Relaxed structures: Sc3Ga

Films of Sc3Ga were cut with (0001) or (10-10) faces. Each has the bulk's composition, and bare surfaces. The in-plane lattice was held at the bulk's, and all atoms relaxed.

Sc3Ga (P63/mmc), relaxed in r2SCAN+SOC:
{"group": "P6_3/mmc", "cell": {"a": 6.244, "c": 4.977}, "sites": [["Ga", "2c", "1/3", "2/3", 0.25], ["Sc", "6h", 0.1725, 0.345, 0.75]]}

The (0001) surface of Sc3Ga (P63/mmc), 9.8 Å film, relaxed in r2SCAN:
16
Lattice="6.2426 0 0 -3.1213 5.4063 0 0 0 20.377" pbc="T T F"
Sc 1.595 0.921 6.382
Sc 4.647 0.921 6.382
Sc 3.121 3.564 6.382
Ga 0 3.604 6.651
Sc 0 1.841 8.928
Ga 3.121 1.802 8.916
Sc -1.527 4.486 8.928
Sc 1.527 4.486 8.928
Sc 1.595 0.921 11.449
Sc 4.648 0.921 11.449
Sc 3.121 3.565 11.449
Ga 0 3.604 11.461
Ga 3.121 1.802 13.726
Sc 0 1.842 13.995
Sc -1.526 4.485 13.995
Sc 1.526 4.485 13.995

The (0001) surface of Sc3Ga (P63/mmc), 9.8 Å film, relaxed in PBEsol:
16
Lattice="6.1651 0 0 -3.0825 5.3391 0 0 0 20.377" pbc="T T F"
Sc 1.58 0.912 6.442
Sc 4.585 0.912 6.442
Sc 3.083 3.514 6.442
Ga 0 3.559 6.664
Sc 0 1.817 8.944
Ga 3.083 1.78 8.919
Sc -1.509 4.431 8.944
Sc 1.509 4.431 8.944
Sc 1.573 0.908 11.433
Sc 4.592 0.908 11.433
Sc 3.083 3.523 11.433
Ga 0 3.559 11.458
Ga 3.083 1.78 13.713
Sc 0 1.825 13.935
Sc -1.502 4.427 13.935
Sc 1.502 4.427 13.935

The (0001) surface of Sc3Ga (P63/mmc), 9.8 Å film, relaxed in r2SCAN+SOC:
16
Lattice="6.244 0 0 -3.122 5.4074 0 0 0 20.377" pbc="T T F"
Sc 1.595 0.921 6.381
Sc 4.649 0.921 6.381
Sc 3.122 3.565 6.381
Ga 0 3.605 6.648
Sc 0 1.842 8.929
Ga 3.122 1.802 8.917
Sc -1.527 4.486 8.929
Sc 1.527 4.486 8.929
Sc 1.595 0.921 11.448
Sc 4.649 0.921 11.448
Sc 3.122 3.565 11.448
Ga 0 3.605 11.46
Ga 3.122 1.802 13.729
Sc 0 1.842 13.996
Sc -1.527 4.486 13.996
Sc 1.527 4.486 13.996

The (10-10) surface of Sc3Ga (P63/mmc), 10.7 Å film, relaxed in r2SCAN:
16
Lattice="6.2426 0 0 0 4.9775 0 0 0 21.8347" pbc="T T F"
Sc 1.574 1.244 6.498
Sc 4.668 1.244 6.498
Sc 0 3.733 7.395
Ga 3.121 3.733 7.367
Sc 3.121 1.244 9.028
Ga 0 1.244 9.103
Sc 1.496 3.733 9.973
Sc 4.747 3.733 9.973
Sc 1.496 1.244 11.862
Sc 4.747 1.244 11.862
Ga 0 3.733 12.732
Sc 3.121 3.733 12.807
Sc 0 1.244 14.44
Ga 3.121 1.244 14.467
Sc 1.574 3.733 15.337
Sc 4.668 3.733 15.337

The (10-10) surface of Sc3Ga (P63/mmc), 10.7 Å film, relaxed in PBEsol:
16
Lattice="6.1651 0 0 0 4.918 0 0 0 21.8347" pbc="T T F"
Sc 1.559 1.229 6.547
Sc 4.606 1.229 6.547
Sc 0 3.688 7.441
Ga 3.083 3.688 7.397
Ga 0 1.229 9.119
Sc 3.083 1.229 9.053
Sc 1.478 3.688 9.991
Sc 4.687 3.688 9.991
Sc 1.478 1.229 11.843
Sc 4.687 1.229 11.843
Ga 0 3.688 12.716
Sc 3.083 3.688 12.781
Sc 0 1.229 14.394
Ga 3.083 1.229 14.438
Sc 1.559 3.688 15.288
Sc 4.606 3.688 15.288

The (10-10) surface of Sc3Ga (P63/mmc), 10.7 Å film, relaxed in r2SCAN+SOC:
16
Lattice="6.244 0 0 0 4.9773 0 0 0 21.8347" pbc="T T F"
Sc 1.574 1.244 6.495
Sc 4.67 1.244 6.495
Sc 0 3.733 7.393
Ga 3.122 3.733 7.367
Sc 3.122 1.244 9.028
Ga 0 1.244 9.102
Sc 1.497 3.733 9.972
Sc 4.747 3.733 9.972
Sc 1.497 1.244 11.862
Sc 4.747 1.244 11.862
Ga 0 3.733 12.733
Sc 3.122 3.733 12.807
Sc 0 1.244 14.442
Ga 3.122 1.244 14.468
Sc 1.574 3.733 15.339
Sc 4.67 3.733 15.339
